Relaxed structures: MgYZn

In MgYZn, one Mg atom in 9 was replaced by Al or Cd. All runs used one cell of 27 atoms, in which the atoms and the lattice relaxed.

MgYZn (P31m), relaxed in r2SCAN (VASP):
{"group": "P31m", "cell": {"a": 7.575, "c": 4.088}, "sites": [["Mg", "3c", 0, 0.7543, 0.5], ["Y", "3c", 0, 0.4136, 0.0001], ["Zn", "1a", 0, 0, 0.9999], ["Zn", "2b", "1/3", "2/3", 0.5]]}

MgYZn (P31m), relaxed in PBEsol (VASP):
{"group": "P31m", "cell": {"a": 7.488, "c": 4.067}, "sites": [["Mg", "3c", 0, 0.7523, 0.5], ["Y", "3c", 0, 0.4123, 0.0001], ["Zn", "1a", 0, 0, 0.9998], ["Zn", "2b", "1/3", "2/3", 0.4999]]}

Al substituting for Mg in MgYZn (P31m), 1 in 9, relaxed in r2SCAN (VASP):
27
Lattice="7.5238 0.0239 4.1025 -3.7404 6.4786 4.1011 -3.7826 -6.5038 4.1025" pbc="T T T"
Zn -0.024 0.042 0.047
Al -0.928 1.607 2.05
Mg -0.942 -1.588 2.056
Mg 1.846 0.022 2.056
Y -2.256 -3.823 4.115
Y 1.533 -2.655 4.086
Y -3.112 -0.006 4.08
Y 4.439 0.043 4.115
Zn -0.039 0.068 4.057
Y 1.562 2.692 4.08
Y -2.173 3.764 4.121
Zn -0.005 -4.323 6.131
Zn 3.746 -2.157 6.131
Mg -0.93 -1.591 6.124
Mg 1.843 0.01 6.124
Zn -3.796 -2.206 6.157
Mg -0.912 1.58 6.215
Zn -3.753 2.135 6.172
Zn 3.809 2.184 6.157
Zn 0.028 4.318 6.172
Y 1.566 -2.713 8.201
Y -3.115 -0.041 8.212
Zn 0.021 -0.036 8.204
Y 1.593 2.677 8.212
Mg -0.917 1.588 10.191
Mg -0.91 -1.596 10.28
Mg 1.837 -0.01 10.28

Al substituting for Mg in MgYZn (P31m), 1 in 9, relaxed in PBEsol (VASP):
27
Lattice="7.4495 0.0237 4.0715 -3.7036 6.4149 4.0705 -3.7453 -6.4396 4.0715" pbc="T T T"
Zn -0.022 0.038 0.053
Mg -0.941 -1.588 2.044
Mg 1.845 0.021 2.044
Al -0.929 1.609 2.034
Y -3.077 -0.005 4.048
Zn -0.041 0.072 4.024
Y 1.542 2.662 4.048
Y -2.243 -3.793 4.085
Y 1.514 -2.622 4.056
Y 4.406 0.046 4.085
Y -2.156 3.734 4.095
Zn -0.01 -4.282 6.082
Zn -3.762 -2.194 6.113
Zn 3.714 -2.132 6.082
Mg -0.931 -1.587 6.074
Mg 1.84 0.013 6.074
Zn -3.719 2.114 6.129
Zn 3.781 2.161 6.113
Zn 0.029 4.278 6.129
Mg -0.911 1.579 6.164
Y 1.546 -2.678 8.134
Y -3.076 -0.043 8.149
Zn 0.019 -0.034 8.137
Y 1.575 2.642 8.149
Mg -0.914 1.583 10.117
Mg -0.906 -1.592 10.203
Mg 1.832 -0.012 10.203

Cd substituting for Mg in MgYZn (P31m), 1 in 9, relaxed in r2SCAN (VASP):
27
Lattice="7.5696 0.0042 4.0758 -3.781 6.5489 4.0754 -3.7884 -6.5534 4.0758" pbc="T T T"
Mg -0.924 -1.612 2.045
Mg 1.858 -0.006 2.045
Cd -0.948 1.642 2.028
Y -3.114 0.017 4.048
Y 1.542 2.705 4.048
Y -2.234 -3.851 4.092
Y 1.561 -2.703 4.085
Zn -0.002 0.003 4.079
Y 4.453 0.009 4.092
Y -2.205 3.819 4.06
Zn -3.775 6.539 4.079
Zn -0.004 -4.376 6.125
Zn -3.78 -2.153 6.094
Zn 3.792 -2.185 6.125
Mg -0.932 -1.609 6.11
Mg 1.86 0.003 6.11
Mg -0.927 1.606 6.148
Zn -3.78 2.175 6.115
Zn 3.754 2.197 6.094
Zn 0.007 4.361 6.115
Y 1.573 -2.724 8.157
Y -3.138 -0.003 8.162
Zn 0.008 -0.014 8.152
Y 1.572 2.716 8.162
Mg -0.931 -1.614 10.188
Mg 1.863 -0.001 10.188
Mg -0.926 1.605 10.166

Cd substituting for Mg in MgYZn (P31m), 1 in 9, relaxed in PBEsol (VASP):
27
Lattice="7.4879 0.0062 4.0503 -3.7384 6.4751 4.05 -3.7493 -6.4816 4.0503" pbc="T T T"
Mg -0.925 -1.607 2.029
Mg 1.854 -0.002 2.029
Cd -0.943 1.634 2.014
Y -3.073 0.013 4.022
Zn -0.005 0.009 4.042
Y 1.526 2.668 4.022
Y -2.182 3.779 4.034
Y -2.22 -3.815 4.067
Y 1.538 -2.663 4.054
Y 4.414 0.014 4.067
Zn -3.733 6.466 4.057
Zn -0.003 -4.321 6.083
Zn 3.744 -2.158 6.083
Zn -3.741 -2.139 6.066
Mg -0.928 -1.602 6.069
Mg 1.851 0.003 6.069
Mg -0.923 1.599 6.108
Zn -3.738 2.149 6.077
Zn 3.723 2.17 6.066
Zn 0.008 4.312 6.077
Y 1.551 -2.687 8.11
Y -3.093 -0.004 8.111
Zn 0.008 -0.014 8.104
Y 1.55 2.677 8.111
Mg -0.929 -1.609 10.128
Mg 1.858 0 10.128
Mg -0.924 1.601 10.104
